Tetragonal BAl4N2P3 from first principles

This crystal was modelled from GaAl4N2P3 (I-4m2; itself made from AlP by substitution) by replacing Ga by B.

VASP relaxed the cell in r2SCAN, with PBE PAW potentials (B, N, Al, P), a 520 eV cutoff, Gaussian smearing of 0.1 eV. A copy was also relaxed with PBEsol (VASP) and the machine-learned potential MACE-MPA-0.

Computing times, on virtual CPUs of a shared Intel Xeon server
Method | k-points | One run
r2SCAN (VASP) | 8×8×8 | 3.5 min on 1 CPU
PBEsol (VASP) | 8×8×8 | 92 s on 1 CPU
HSE06 (VASP) | 10×10×10 | 37 min on 16 CPUs
MACE-MPA-0 | n/a | under 1 s on 1 CPU
One run is the wall time to compute the 10-atom cell from scratch, at fixed geometry with those k-points, plus any analysis of its bands, orbitals and charges, which differs between methods. HSE06 (VASP) takes its exact exchange from every second k-point along each axis.

The formation energy's elemental references include orthorhombic P. Optical values are for the mean permittivity over polarisations, from direct transitions, broadened by 0.1 eV or more, and lack excitons, local fields and phonons. They have a k-mesh of their own (12×12×12), which can leave them a few per cent off. Free electrons have Gaussian fillings of 0.2 eV here, and an assumed damping of 0.1 eV. In tests on transparent crystals, the index at 589 nm was typically 11% too high in PBEsol and 6% too high in r2SCAN. In tests on known metals, the reflectance of orange or red light was typically 5 points off, but up to 30 in coloured ones such as copper and gold. In tests on known crystals, the index and extinction at 193 nm were typically 0.1 off, and at times 0.6. The density of states is a broadened average over interpolated bands, and can be 20% or more from the value at the Fermi level itself.

Property | r2SCAN | PBEsol | MACE-MPA-0
Formation energy (eV/atom) | −0.768 | −0.650 | −0.690
Volume per atom (Å³) | 14.16 | 14.13 | 14.22
Reflectance at 589 nm (%) | 24.0 | 24.3 | n/a
Refractive index at 589 nm | 2.89 | 2.88 | n/a
Extinction coefficient at 193 nm | 2.45 | 2.31 | n/a
Bulk modulus (GPa) | n/a | n/a | 119
Density of states at E_F (states/eV per atom) | 0.07 | 0.13 | n/a

It has no band gap in r2SCAN, and the states at the Fermi level are mainly P p.

At 0 K, MACE-MPA-0 finds no imaginary vibration in a supercell of 40 atoms.

The crystal is tetragonal (I-4m2). Its primitive cell in fractional coordinates:
a, b, c = 3.411, 3.411, 12.408 Å; α, β, γ = 97.9°, 82.1°, 90°
N 0.6477 0.8523 0.7047
N 0.8523 0.6477 0.2953
Al 0.8921 0.1079 0.2158
Al 0.1079 0.8921 0.7842
Al 0.6883 0.3117 0.6233
Al 0.3117 0.6883 0.3767
P 0.4553 0.0447 0.0894
P 0.0447 0.4553 0.9106
P 0.25 0.25 0.5
B 0.5 0.5 0